Relaxed structures: Ge3SiC4

In Ge3SiC4, every Si atom was replaced by Sn or Pb. Each began in the structure of Ge3SiC4, and the atoms and the lattice relaxed within its symmetry.

Ge3SiC4 (P3m1), unstable to distortion according to a learned potential, relaxed in PBE+D3(BJ):
{"group": "P3m1", "cell": {"a": 3.197, "c": 14.481}, "sites": [["C", "1b", "1/3", "2/3", 0.357], ["C", "1b", "1/3", "2/3", 0.6252], ["C", "1b", "1/3", "2/3", 0.893], ["C", "1c", "2/3", "1/3", 0.1244], ["Ge", "1a", 0, 0, 0.3569], ["Ge", "1b", "1/3", "2/3", 0.1243], ["Ge", "1c", "2/3", "1/3", 0.6256], ["Si", "1a", 0, 0, 0.8936]]}

Ge3SnC4 (P3m1), unstable to distortion according to a learned potential, relaxed in PBE+D3(BJ):
{"group": "P3m1", "cell": {"a": 3.295, "c": 13.462}, "sites": [["C", "1b", "1/3", "2/3", 0.3548], ["C", "1b", "1/3", "2/3", 0.6337], ["C", "1b", "1/3", "2/3", 0.937], ["C", "1c", "2/3", "1/3", 0.1211], ["Ge", "1a", 0, 0, 0.35], ["Ge", "1b", "1/3", "2/3", 0.0939], ["Ge", "1c", "2/3", "1/3", 0.6357], ["Sn", "1a", 0, 0, 0.8739]]}
